Relaxed structures: Ni3In

In Ni3In, one In atom in 8 was replaced by Mn or Sb. All runs used one cell of 32 atoms, in which the atoms and the lattice relaxed.

Mn substituting for In in Ni3In (Pm-3m), 1 in 8, spin-polarized, relaxed in PBEsol:
{"group": "Pm-3m", "cell": {"a": 7.321}, "sites": [["In", "1b", 0.5, 0.5, 0.5], ["In", "3c", 0, 0.5, 0.5], ["In", "3d", 0, 0, 0.5], ["Mn", "1a", 0, 0, 0], ["Ni", "12i", 0, 0.2423, 0.2423], ["Ni", "12j", 0.249, 0.249, 0.5]]}

Mn substituting for In in Ni3In (Pm-3m), 1 in 8, spin-polarized, relaxed in r2SCAN (doubtful):
{"group": "Pm-3m", "cell": {"a": 7.365}, "sites": [["In", "1b", 0.5, 0.5, 0.5], ["In", "3c", 0, 0.5, 0.5], ["In", "3d", 0, 0, 0.5], ["Mn", "1a", 0, 0, 0], ["Ni", "12i", 0, 0.2444, 0.2444], ["Ni", "12j", 0.2492, 0.2492, 0.5]]}

Sb substituting for In in Ni3In (Pm-3m), 1 in 8, spin-polarized, relaxed in PBEsol:
{"group": "Pm-3m", "cell": {"a": 7.362}, "sites": [["In", "1b", 0.5, 0.5, 0.5], ["In", "3c", 0, 0.5, 0.5], ["In", "3d", 0, 0, 0.5], ["Ni", "12i", 0, 0.2485, 0.2485], ["Ni", "12j", 0.2497, 0.2497, 0.5], ["Sb", "1a", 0, 0, 0]]}

Sb substituting for In in Ni3In (Pm-3m), 1 in 8, spin-polarized, relaxed in r2SCAN (doubtful):
{"group": "Pm-3m", "cell": {"a": 7.393}, "sites": [["In", "1b", 0.5, 0.5, 0.5], ["In", "3c", 0, 0.5, 0.5], ["In", "3d", 0, 0, 0.5], ["Ni", "12i", 0, 0.2487, 0.2487], ["Ni", "12j", 0.2499, 0.2499, 0.5], ["Sb", "1a", 0, 0, 0]]}
